CaMgSi (F-43m)

The starting structure is a calculated one from the Open Quantum Materials Database.

How was it computed?
r2SCAN: meta-GGA DFT (VASP), gave the structure
HSE06: hybrid DFT (Quantum ESPRESSO), at the r2SCAN geometry

Computing times, on virtual CPUs of a shared AMD EPYC server
Method | k-points | One run
r2SCAN (VASP) | 7×7×7 | not given
TASK (GPAW) | 7×7×7 | 38 s on 2 CPUs
TASK (VASP) | 7×7×7 | not given
HSE06 (Quantum ESPRESSO) | 4×4×4 | not given
HSE12s (VASP) | 4×4×4 | not given
One run is the wall time to compute the 3-atom cell from scratch, at fixed geometry with those k-points, plus any analysis of its bands, orbitals and charges, which differs between methods. Semilocal runs correct the energies, forces and stresses of HSE12s (VASP) for a coarse k-mesh, and a single run's time leaves them out.

The HSE06 k-mesh misses a band edge, which was reached by a step of 0.10 eV along the r2SCAN bands. For the thermal conductivity, force constants were fitted to randomly displaced supercells, with k-meshes of their own, for the phonons' Boltzmann equation with three-phonon, four-phonon and isotope scattering. The crystal is perfect, ordered and at its 0 K volume, and conduction and scattering by electrons are left out. With r2SCAN or PBEsol, half of about 90 measured crystals came within a fifth and nine in ten within a factor of 2, not counting the softest and most anharmonic, for which no value is given. Where no program gave Born charges under r2SCAN, PBEsol's were used, which in eleven tests changed a value by up to 4%. A random alloy can conduct several times less than an ordered one, and tens of times less if its masses differ widely. A learned potential lacks long-range dipole forces, and is typically 10 to 25% from DFT.

Where are the atoms?
Cubic, F-43m (No. 216), with a = 6.737 Å
Mg 4b (0, 0, 1/2)
Si 4c (1/4, 1/4, 1/4)
Ca 4a (0, 0, 0)

What does the calculation predict?
Property | r2SCAN | HSE06
Band gap (eV) | 0.90 | 1.13
Formation energy (eV/atom) | −0.406 | n/a
Volume per atom (Å³) | 25.48 | n/a
Mean lattice thermal conductivity at 300 K (W/(m K)) | 5.96 | n/a

In r2SCAN the gap is indirect; the valence edge is mainly Si p and Ca d.

What has been measured?
A sample of this composition has been made, with a cell that fits Pnma (quoted by Freccero et al., 2023).

What is known of its stability?
At 0 K, r2SCAN finds no imaginary vibration at the zone centre.